Relaxed structures: HfRh3

In HfRh3, every Rh atom was replaced by Al, Ru or Ir. Each began in the structure of HfRh3, and the atoms and the lattice relaxed within its symmetry.

HfRh3 (Pm-3m), relaxed in SCAN (GPAW):
{"group": "Pm-3m", "cell": {"a": 3.905}, "sites": [["Hf", "1a", 0, 0, 0], ["Rh", "3c", 0, 0.5, 0.5]]}

HfAl3 (Pm-3m), relaxed in r2SCAN (VASP):
{"group": "Pm-3m", "cell": {"a": 4.059}, "sites": [["Al", "3c", 0, 0.5, 0.5], ["Hf", "1a", 0, 0, 0]]}

HfAl3 (Pm-3m), relaxed in SCAN (GPAW):
{"group": "Pm-3m", "cell": {"a": 4.051}, "sites": [["Al", "3c", 0, 0.5, 0.5], ["Hf", "1a", 0, 0, 0]]}

HfRu3 (Pm-3m), spin-polarized, relaxed in r2SCAN (VASP) (doubtful):
{"group": "Pm-3m", "cell": {"a": 3.922}, "sites": [["Hf", "1a", 0, 0, 0], ["Ru", "3c", 0, 0.5, 0.5]]}

HfRu3 (Pm-3m), spin-polarized, relaxed in PBE (GPAW):
{"group": "Pm-3m", "cell": {"a": 3.948}, "sites": [["Hf", "1a", 0, 0, 0], ["Ru", "3c", 0, 0.5, 0.5]]}

HfRu3 (Pm-3m), spin-polarized, relaxed in SCAN (GPAW):
{"group": "Pm-3m", "cell": {"a": 3.907}, "sites": [["Hf", "1a", 0, 0, 0], ["Ru", "3c", 0, 0.5, 0.5]]}

HfIr3 (Pm-3m), relaxed in SCAN (GPAW):
{"group": "Pm-3m", "cell": {"a": 3.903}, "sites": [["Hf", "1a", 0, 0, 0], ["Ir", "3c", 0, 0.5, 0.5]]}

HfAl3 (Pm-3m), held on the lattice of HfRh3, relaxed in r2SCAN (VASP):
{"group": "Pm-3m", "cell": {"a": 3.913}, "sites": [["Al", "3c", 0, 0.5, 0.5], ["Hf", "1a", 0, 0, 0]]}

HfAl3 (Pm-3m), held on the lattice of HfRh3, relaxed in PBE (GPAW):
{"group": "Pm-3m", "cell": {"a": 3.953}, "sites": [["Al", "3c", 0, 0.5, 0.5], ["Hf", "1a", 0, 0, 0]]}

HfAl3 (Pm-3m), held on the lattice of HfRh3, relaxed in SCAN (GPAW):
{"group": "Pm-3m", "cell": {"a": 3.905}, "sites": [["Al", "3c", 0, 0.5, 0.5], ["Hf", "1a", 0, 0, 0]]}
